Monoclinic CaTa3O8 from first principles

This crystal was modelled from CaNb3O8 (Cm) by replacing Nb by Ta.

We optimised the atoms and lattice with plane-wave r2SCAN in VASP, keeping the symmetry. For comparison we relaxed it with the machine-learned potential MACE-MPA-0.

Computing times, on virtual CPUs of a shared Intel Xeon server
Method | k-points | One run
r2SCAN (VASP) | 9×9×5 | 3.9 min on 12 CPUs
mBEEF (VASP) | 9×9×5 | 5.1 min on 12 CPUs
MACE-MPA-0 | n/a | under 1 s on 1 CPU
One run is the wall time to compute the 12-atom cell from scratch, at fixed geometry with those k-points, plus any analysis of its bands, orbitals and charges, which differs between methods.

The density of states is a broadened average over interpolated bands, and can be 20% or more from the value at the Fermi level itself.

{"space_group": "Cm (No. 8)", "abc_angstrom": [13.203, 3.912, 6.928], "angles": [90, 105.21, 90], "sites": [["O", "2a", 0.9282, 0, 0.6742], ["O", "2a", 0.8522, 0, 0.0881], ["O", "2a", 0.751, 0, 0.3598], ["O", "2a", 0.6624, 0, 0.7], ["O", "2a", 0.5762, 0, 0.0953], ["O", "2a", 0.4481, 0, 0.3854], ["O", "2a", 0.1877, 0, 0.9917], ["O", "2a", 0.0665, 0, 0.384], ["Ca", "2a", 0.0005, 0, 0.9917], ["Ta", "2a", 0.9052, 0, 0.4087], ["Ta", "2a", 0.7044, 0, 0.9893], ["Ta", "2a", 0.6129, 0, 0.4141]]}

Property | Method and value
Formation energy (eV/atom) | r2SCAN gives −3.070, MACE-MPA-0 gives −3.020
Volume per atom (Å³) | r2SCAN gives 14.39, MACE-MPA-0 gives 14.79
Bulk modulus (GPa) | MACE-MPA-0 gives 126
Density of states within 0.4 eV of E_F (states/eV per atom) | r2SCAN gives 0.24

It has no band gap in r2SCAN, and the states at the Fermi level are mainly Ta d.

At 0 K, MACE-MPA-0 finds no imaginary vibration in a supercell of 48 atoms.